Relaxed structures: Al4C3

The amount of Na in Al4C3 was varied, by putting it in place of one Al atom (1-fold site) in cells of 63, 28 and 7 atoms. In each cell the atoms and the lattice relaxed.

Al4C3 (R-3m), relaxed in vdW-DF3-opt1 (Quantum ESPRESSO):
{"group": "R-3m", "cell": {"a": 3.34, "c": 25.04}, "sites": [["Al", "6c", 0, 0, 0.1299], ["Al", "6c", 0, 0, 0.2935], ["C", "3a", 0, 0, 0], ["C", "6c", 0, 0, 0.2168]]}

Al4C3 (R-3m), relaxed in r2SCANh (our DFT code):
{"group": "R-3m", "cell": {"a": 3.331, "c": 24.905}, "sites": [["Al", "6c", 0, 0, 0.1301], ["Al", "6c", 0, 0, 0.2935], ["C", "3a", 0, 0, 0], ["C", "6c", 0, 0, 0.2168]]}

Na substituting for Al (1-fold site) in Al4C3 (R-3m), 2.78% Na, spin-polarized, relaxed in r2SCAN (our DFT code):
63
Lattice="-5.0168 -0.9699 -8.362 5.0168 -0.9699 -8.362 5.0168 -8.6914 -0.0043" pbc="T T T"
C 3.35 -9.645 -13.797
C 1.672 -6.777 -13.759
C 0.006 -3.87 -13.801
Al 1.672 -4.84 -13.454
Al 0.004 -1.946 -13.479
Al 3.343 -7.716 -13.442
Al 3.352 -9.654 -11.678
Al 6.689 -9.665 -11.624
Al 1.672 -6.772 -11.606
Al 5.022 -6.76 -11.613
Al -0.004 -3.866 -11.615
Al 3.348 -3.866 -11.615
C 3.35 -7.733 -11.264
C 6.689 -7.732 -11.279
C 1.672 -4.834 -11.285
C 5.026 -4.826 -11.279
C -0.007 -1.934 -11.266
C 3.352 -1.934 -11.266
Al 1.672 -4.846 -9.36
Na -3.345 -1.937 -9.442
Al -0.015 -7.772 -9.323
Al 3.36 -7.772 -9.323
Al 6.689 -7.723 -9.344
Al -1.726 -4.824 -9.327
Al 5.07 -4.824 -9.327
Al -0.036 -1.895 -9.319
Al 3.38 -1.895 -9.319
C 1.672 -6.762 -8.359
C 5.024 -6.764 -8.356
C 8.354 -6.764 -8.356
C -0.002 -3.875 -8.368
C 3.346 -3.875 -8.368
C 6.689 -9.652 -8.345
C 3.458 -9.591 -8.242
C 9.92 -9.591 -8.242
C 6.689 -4.003 -8.24
Al 1.672 -8.74 -7.387
Al 5.023 -8.665 -7.366
Al 8.355 -8.665 -7.366
Al -0.005 -5.801 -7.383
Al 3.35 -5.801 -7.383
Al -1.72 -2.88 -7.386
Al 1.672 -2.93 -7.422
Al 5.065 -2.88 -7.386
Al 6.689 -5.813 -7.33
C 1.672 -2.938 -5.494
C 1.672 -8.695 -5.435
C 5.011 -8.675 -5.435
C -0.001 -5.803 -5.441
C 3.345 -5.803 -5.441
C -1.678 -2.9 -5.439
Al 1.672 -0.99 -5.262
Al 1.672 -6.766 -5.101
Al 5.018 -6.746 -5.08
Al -0.02 -3.873 -5.13
Al 3.364 -3.873 -5.13
Al -1.677 -0.976 -5.117
Al 1.672 -2.912 -3.352
Al 5.01 -8.685 -3.316
Al 3.339 -5.791 -3.251
C 1.672 -0.967 -3.215
C 5.011 -6.763 -2.902
C 3.336 -3.856 -2.917

Na substituting for Al (1-fold site) in Al4C3 (R-3m), 2.78% Na, spin-polarized, relaxed in PBEsol (our DFT code) (doubtful):
63
Lattice="-5.0153 -0.9691 -8.3754 5.0153 -0.9691 -8.3754 5.0153 -8.6959 -0.003" pbc="T T T"
C 3.352 -9.645 -13.821
C 1.672 -6.78 -13.775
C 0.006 -3.869 -13.821
Al 3.343 -7.723 -13.465
Al 1.672 -4.843 -13.482
Al 0 -1.943 -13.506
Al 3.339 -9.663 -11.683
Al 6.687 -9.667 -11.641
Al 1.672 -6.774 -11.618
Al 5.02 -6.76 -11.629
Al -0.004 -3.865 -11.63
Al 3.348 -3.865 -11.63
C 3.351 -7.736 -11.282
C 6.687 -7.734 -11.303
C 1.672 -4.835 -11.305
C 5.025 -4.827 -11.3
C -0.007 -1.933 -11.29
C 3.351 -1.933 -11.29
Al 6.687 -7.725 -9.363
Al 1.672 -4.847 -9.373
Na -3.344 -1.941 -9.449
Al -0.018 -7.774 -9.335
Al 3.362 -7.774 -9.335
Al -1.727 -4.825 -9.343
Al 5.071 -4.825 -9.343
Al -0.035 -1.894 -9.337
Al 3.379 -1.894 -9.337
C 6.687 -9.655 -8.369
C 1.672 -6.765 -8.372
C 5.024 -6.765 -8.372
C 8.35 -6.765 -8.372
C -0.004 -3.875 -8.386
C 3.348 -3.875 -8.386
C 3.457 -9.596 -8.251
C 9.917 -9.596 -8.251
C 6.687 -4.005 -8.246
Al 1.672 -8.745 -7.4
Al 5.031 -8.67 -7.376
Al 8.343 -8.67 -7.376
Al -0.006 -5.802 -7.395
Al 3.35 -5.802 -7.395
Al -1.719 -2.882 -7.399
Al 1.672 -2.925 -7.434
Al 5.063 -2.882 -7.399
Al 6.687 -5.821 -7.339
C 1.672 -2.939 -5.507
C 1.672 -8.698 -5.443
C 5.007 -8.676 -5.445
C -0.001 -5.804 -5.448
C 3.345 -5.804 -5.448
C -1.677 -2.9 -5.446
Al 1.672 -0.989 -5.233
Al 1.672 -6.769 -5.116
Al 5.016 -6.754 -5.09
Al -0.015 -3.872 -5.141
Al 3.358 -3.872 -5.141
Al -1.672 -0.973 -5.131
Al 5.02 -8.694 -3.308
Al 3.339 -5.791 -3.254
Al 1.672 -2.9 -3.341
C 1.672 -0.97 -3.218
C 5.008 -6.767 -2.906
C 3.334 -3.858 -2.925

Na substituting for Al (1-fold site) in Al4C3 (R-3m), 2.78% Na, spin-polarized, relaxed in r2SCAN+D3(BJ) (our DFT code):
63
Lattice="-4.9994 -0.9663 -8.3285 4.9994 -0.9663 -8.3285 4.9994 -8.6612 -0.0041" pbc="T T T"
C 3.339 -9.611 -13.74
C 1.666 -6.754 -13.704
C 0.006 -3.856 -13.746
Al 3.332 -7.689 -13.388
Al 1.666 -4.824 -13.402
Al 0.004 -1.938 -13.425
Al 3.34 -9.621 -11.629
Al 6.666 -9.631 -11.577
Al 1.666 -6.748 -11.558
Al 5.004 -6.737 -11.566
Al -0.004 -3.852 -11.568
Al 3.336 -3.852 -11.568
C 3.339 -7.706 -11.219
C 6.666 -7.705 -11.234
C 1.666 -4.817 -11.24
C 5.008 -4.809 -11.234
C -0.007 -1.927 -11.221
C 3.34 -1.927 -11.221
Na -3.333 -1.931 -9.404
Al -0.014 -7.744 -9.285
Al 3.347 -7.744 -9.285
Al 6.666 -7.696 -9.306
Al -1.719 -4.806 -9.29
Al 1.666 -4.829 -9.321
Al 5.052 -4.806 -9.29
Al -0.036 -1.889 -9.281
Al 3.369 -1.889 -9.281
C 6.666 -9.618 -8.31
C 1.666 -6.738 -8.326
C 5.006 -6.74 -8.322
C 8.325 -6.74 -8.322
C -0.002 -3.861 -8.335
C 3.335 -3.861 -8.335
C 3.444 -9.559 -8.209
C 9.888 -9.559 -8.209
C 6.666 -3.986 -8.208
Al 1.666 -8.711 -7.359
Al -0.005 -5.781 -7.353
Al 3.338 -5.781 -7.353
Al -1.715 -2.869 -7.358
Al 1.666 -2.919 -7.392
Al 5.048 -2.869 -7.358
Al 5.006 -8.634 -7.337
Al 8.325 -8.634 -7.337
Al 6.666 -5.794 -7.301
C 1.666 -2.928 -5.471
C 1.666 -8.664 -5.413
C 4.993 -8.645 -5.412
C -0.001 -5.782 -5.419
C 3.334 -5.782 -5.419
C -1.672 -2.889 -5.417
Al 1.666 -0.986 -5.244
Al 1.666 -6.742 -5.082
Al 5.001 -6.722 -5.06
Al -0.02 -3.859 -5.109
Al 3.353 -3.859 -5.109
Al -1.671 -0.972 -5.097
Al 4.992 -8.654 -3.3
Al 1.666 -2.902 -3.336
Al 3.328 -5.77 -3.238
C 1.666 -0.965 -3.2
C 4.993 -6.739 -2.89
C 3.324 -3.843 -2.906

Na substituting for Al (1-fold site) in Al4C3 (R-3m), 6.25% Na, spin-polarized, relaxed in r2SCAN (our DFT code):
{"group": "R3m", "cell": {"a": 6.71, "c": 25.26}, "sites": [["Al", "3a", 0, 0, 0.1214], ["Al", "3a", 0, 0, 0.71], ["Al", "3a", 0, 0, 0.8716], ["Al", "9b", 0.0114, 0.5057, 0.2972], ["Al", "9b", 0.1681, 0.3361, 0.4626], ["Al", "9b", 0.1683, 0.3367, 0.2008], ["Al", "9b", 0.1733, 0.3465, 0.0374], ["C", "3a", 0, 0, 0.0017], ["C", "3a", 0, 0, 0.2039], ["C", "3a", 0, 0, 0.7874], ["C", "9b", 0.0018, 0.5009, 0.2188], ["C", "9b", 0.1691, 0.3383, 0.1155], ["C", "9b", 0.1762, 0.3524, 0.3394], ["Na", "3a", 0, 0, 0.2891]]}

Na substituting for Al (1-fold site) in Al4C3 (R-3m), 6.25% Na, spin-polarized, relaxed in PBEsol (our DFT code):
{"group": "R3m", "cell": {"a": 6.712, "c": 25.29}, "sites": [["Al", "3a", 0, 0, 0.21], ["Al", "3a", 0, 0, 0.372], ["Al", "3a", 0, 0, 0.6229], ["Al", "9b", 0.0115, 0.5057, 0.7971], ["Al", "9b", 0.1673, 0.3346, 0.7012], ["Al", "9b", 0.1676, 0.3351, 0.9623], ["Al", "9b", 0.173, 0.3459, 0.5373], ["C", "3a", 0, 0, 0.2876], ["C", "3a", 0, 0, 0.5011], ["C", "3a", 0, 0, 0.7037], ["C", "9b", 0.0022, 0.5011, 0.7185], ["C", "9b", 0.1692, 0.3384, 0.6153], ["C", "9b", 0.1762, 0.3525, 0.8394], ["Na", "3a", 0, 0, 0.7893]]}

Na substituting for Al (1-fold site) in Al4C3 (R-3m), 6.25% Na, spin-polarized, relaxed in r2SCAN+D3(BJ) (our DFT code):
{"group": "R3m", "cell": {"a": 6.687, "c": 25.146}, "sites": [["Al", "3a", 0, 0, 0.2099], ["Al", "3a", 0, 0, 0.3717], ["Al", "3a", 0, 0, 0.6211], ["Al", "9b", 0.0113, 0.5056, 0.7972], ["Al", "9b", 0.1681, 0.3362, 0.9626], ["Al", "9b", 0.1683, 0.3367, 0.7009], ["Al", "9b", 0.1734, 0.3468, 0.5373], ["C", "3a", 0, 0, 0.2874], ["C", "3a", 0, 0, 0.5018], ["C", "3a", 0, 0, 0.7039], ["C", "9b", 0.0018, 0.5009, 0.7188], ["C", "9b", 0.1692, 0.3383, 0.6156], ["C", "9b", 0.1761, 0.3521, 0.8393], ["Na", "3a", 0, 0, 0.7891]]}

Na substituting for Al (1-fold site) in Al4C3 (R-3m), 25% Na, relaxed in r2SCAN (our DFT code):
7
Lattice="3.4343 0 0 -1.7172 -2.9742 0 0 1.9828 -9.0567" pbc="T T T"
C 1.717 -0.991 -8.299
Al 0 0 -7.887
C 0 0 -5.862
Al 1.717 -0.991 -5.799
Al 0 0 -3.772
C 1.717 -0.991 -3.536
Na 1.717 -0.991 -1.071

Na substituting for Al (1-fold site) in Al4C3 (R-3m), 25% Na, relaxed in PBEsol (our DFT code):
7
Lattice="3.4349 0 0 -1.7174 -2.9747 0 0 1.9831 -9.0537" pbc="T T T"
C 1.717 -0.992 -8.297
Al 0 0 -7.886
C 0 0 -5.86
Al 1.717 -0.992 -5.794
Al 0 0 -3.766
C 1.717 -0.992 -3.536
Na 1.717 -0.992 -1.076

Na substituting for Al (1-fold site) in Al4C3 (R-3m), 25% Na, relaxed in vdW-DF3-opt1 (Quantum ESPRESSO):
7
Lattice="3.4336 0 0 -1.7168 -2.9735 0 0 1.9824 -9.0697" pbc="T T T"
C 1.717 -0.991 -8.331
Al 0 0 -7.909
C 0 0 -5.875
Al 1.717 -0.991 -5.787
Al 0 0 -3.76
C 1.717 -0.991 -3.536
Na 1.717 -0.991 -1.081

Na substituting for Al (1-fold site) in Al4C3 (R-3m), 25% Na, relaxed in r2SCAN+D3(BJ) (our DFT code):
7
Lattice="3.423 0 0 -1.7115 -2.9644 0 0 1.9763 -8.9901" pbc="T T T"
C 1.712 -0.988 -8.25
Al 0 0 -7.836
Al 1.712 -0.988 -5.757
C 0 0 -5.818
Al 0 0 -3.734
C 1.712 -0.988 -3.5
Na 1.712 -0.988 -1.064

Na substituting for Al (1-fold site) in Al4C3 (R-3m), 25% Na, relaxed in optB88-vdW (CP2K):
7
Lattice="3.4328 0 0 -1.7164 -2.9729 0 0 1.9819 -9.1661" pbc="T T T"
C 1.716 -0.991 -8.419
Al 0 0 -7.994
C 0 0 -5.951
Al 1.716 -0.991 -5.83
Al 0 0 -3.798
C 1.716 -0.991 -3.585
Na 1.716 -0.991 -1.087
